Mg2CuZnO4 (P4mm)

This crystal was derived from Mg2CdZnO4 (P4mm; itself made from Mg3ZnO4 by substitution) by replacing Cd by Cu.

VASP relaxed the cell in PBEsol, with PBE PAW potentials (O, Mg, Cu, Zn), a 520 eV cutoff, Gaussian smearing of 0.1 eV. That geometry also served for r2SCAN+rVV10 (VASP). A copy was also relaxed with the machine-learned potential MACE-MPA-0.

Computing times, on virtual CPUs of a shared server
Method | k-points | One run
PBEsol (VASP) | 13×13×5 | 4.1 min on 2 CPUs
r2SCAN+rVV10 (VASP) | 13×13×5 | 6.5 min on 12 CPUs
MACE-MPA-0 | n/a | under 1 s on 1 CPU
One run is the wall time to compute the 8-atom cell from scratch, at fixed geometry with those k-points, plus any analysis of its bands, orbitals and charges, which differs between methods.

A machine-learned potential finds that this structure, once disturbed, distorts and gains at least 10 meV per atom. PBEsol often misses the gap of magnetic compounds like this one. Bulk Mg2CuZnO4 was computed with parallel spins. At its relaxed geometry under PBEsol, the lower of two antiparallel starts ends within 15 meV per magnetic atom, so the true order is left open.

data_Mg2CuZnO4
_symmetry_space_group_name_H-M 'P4mm'
_symmetry_Int_Tables_number 99
_cell_length_a 2.99
_cell_length_b 2.99
_cell_length_c 8.424
_cell_angle_alpha 90
_cell_angle_beta 90
_cell_angle_gamma 90
loop_
_atom_site_label
_atom_site_fract_x
_atom_site_fract_y
_atom_site_fract_z
O1 0 0 0.2532
O2 0.5 0.5 0.9992
O3 0 0 0.7486
O4 0.5 0.5 0.4997
Mg1 0 0 0.5041
Mg2 0.5 0.5 0.249
Zn1 0 0 0.9973
Cu1 0.5 0.5 0.7489

At 0 K, MACE-MPA-0 finds it unstable, with imaginary vibration in a supercell of 32 atoms (down to 179i cm⁻¹).

Formation energy (eV/atom): PBEsol gives −1.870
Spin moment per atom (μB): PBEsol gives 0.09, r2SCAN+rVV10 gives 0.13
Volume per atom (Å³): PBEsol gives 9.42, MACE-MPA-0 gives 9.82
Bulk modulus (GPa): MACE-MPA-0 gives 160

It has no band gap in PBEsol, and the states at the Fermi level are mainly Cu d and O p.

A sample of this composition has been made, with a cell that fits Fm-3m (Sun et al., 2024).